Tetragonal SrRuCuSi2 from first principles

This crystal was built from SrRuIrSi2 (I-4m2) by replacing Ir by Cu.

r2SCAN: meta-GGA DFT (our DFT code), gave the structure
PBEsol: plane-wave DFT (our DFT code), relaxed for itself

Computing times, on virtual CPUs of a shared AMD EPYC server
Method | k-points | One run
r2SCAN (our DFT code) | 9×9×9 | 62 s on 1 CPU
PBEsol (our DFT code) | 9×9×9 | 60 s on 1 CPU
MS2 (VASP) | 9×9×9 | not given
HSE06 (our DFT code) | 7×7×7 | 94 s on 2 CPUs
One run is the wall time to compute the 5-atom cell from scratch, at fixed geometry with those k-points, plus any analysis of its bands, orbitals and charges, which differs between methods.

The plasma energy is the unscreened one, from the bands' slopes on the Fermi surface, which was sampled on a fine grid of its own, and not on the k-mesh. It is not the plasmon's energy, which is shifted by transitions between bands. Among metals that have been measured, Drude fits to optical data mostly come within 10% of such values for simple and noble metals. They are up to about 40% lower for transition metals and their compounds, and lower still for strongly correlated ones. The mean over directions is a root mean square. The resistivity is only the part that phonons cause in a perfect, ordered crystal, by the Boltzmann equation with harmonic phonons and no thermal expansion. In tests, half of 74 compounds measured 1.1 to 2 times r2SCAN's value, or 1.2 to 2.1 times PBEsol's, in part from their defects. A quarter measured more, carbides often several times as much, and a few about a third less than was computed. The mean over directions is the inverse of the mean conductivity, and is near a polycrystal's value.

Tetragonal, I-4m2 (No. 119), with a = 4.091 Å, c = 10.581 Å
Si 4e (0, 0, 0.3667)
Sr 2a (0, 0, 0)
Ru 2c (0, 1/2, 1/4)
Cu 2d (1/2, 0, 1/4)

Property | Method and value
Formation energy (eV/atom) | r2SCAN gives −0.468, PBEsol gives −0.462
Volume per atom (Å³) | r2SCAN gives 17.71, PBEsol gives 17.14
Resistivity from phonons at 300 K (mean over directions), in μΩ cm | r2SCAN gives 43.8, PBEsol gives 30.0
Drude plasma energy (mean over directions), in eV | r2SCAN gives 4.35, PBEsol gives 4.20

It has no band gap in r2SCAN. It has none in HSE06 either.

At 0 K, r2SCAN finds no imaginary vibration in a supercell of 320 atoms.